Relaxed structures: InSe

In InSe, every Se atom was replaced by S or Te. Each began in the structure of InSe, and the atoms and the lattice relaxed within its symmetry.

InTe (P63/mmc), held on the lattice of InSe, relaxed in PBE+D3(BJ) (GPAW):
{"group": "P6_3/mmc", "cell": {"a": 4.02, "c": 16.711}, "sites": [["In", "4f", "1/3", "2/3", 0.1701], ["Te", "4f", "1/3", "2/3", 0.5805]]}
